Relaxed structures: MoAg

The crystal structure of MoAg was changed from Cmmm to CsCl type or CuPt type. The composition was held, and the atoms and the lattice relaxed within each structure's symmetry.

MoAg (R-3m), unstable to distortion according to a learned potential, relaxed in PBE (GPAW):
{"group": "R-3m", "cell": {"a": 2.77, "c": 14.873}, "sites": [["Ag", "3a", 0, 0, 0], ["Mo", "3b", 0, 0, 0.5]]}
